Tetragonal YAg2GaH8 from first principles

YAg2GaH8 was built from YAg2AlH8 (I-4; itself made from NaAlH4 by substitution) by replacing Al by Ga. Relaxed with PBEsol (VASP) in place of PBEsol (GPAW), this cell has proportions that differ by 2%, so its geometry is uncertain.

Method
GPAW relaxed the cell in PBEsol, with GPAW's PBE PAW data sets, plane waves to 550 eV, Gaussian smearing of 0.02 eV. A copy was also relaxed with the machine-learned potential PET-MAD-S 1.6.

Computing times, on virtual CPUs of a shared server
Method | k-points | One run
PBEsol (GPAW) | 6×6×6 | 2.2 min on 2 CPUs
PET-MAD-S 1.6 | n/a | under 1 s on 1 CPU
One run is the wall time to compute the 12-atom cell from scratch, at fixed geometry with those k-points, plus any analysis of its bands, orbitals and charges, which differs between methods.

Structure
The crystal is tetragonal (I-4). Its primitive cell in extended XYZ format, in Å:
12
Lattice="-4.8167 0 0 0 4.8167 0 2.4083 -2.4083 -5.1708" pbc="T T T"
H -3.726 1.768 -0.797
H -1.674 -1.356 -3.561
H -3.143 1.356 -3.561
H -1.091 3.049 -0.797
H -1.053 0.735 -1.61
H -0.641 1.318 -4.374
H 0.641 -1.318 -4.374
H -3.764 -0.735 -1.61
Ga -2.408 2.408 0
Y 0 2.408 -2.585
Ag -2.408 0 -2.585
Ag 0 0 0

Y has 8 H at 2.19 to 2.20 Å; Ga has 4 H at 1.67 Å.

Properties
Property | Method and value
Formation energy (eV/atom) | PBEsol gives 0.019, PET-MAD-S 1.6 gives 0.025
Volume per atom (Å³) | PBEsol gives 10.00, PET-MAD-S 1.6 gives 10.54
Bulk modulus (GPa) | PET-MAD-S 1.6 gives 50

It has no band gap in PBEsol.

Stability
At 0 K, PET-MAD-S 1.6 finds no imaginary vibration in a supercell of 48 atoms.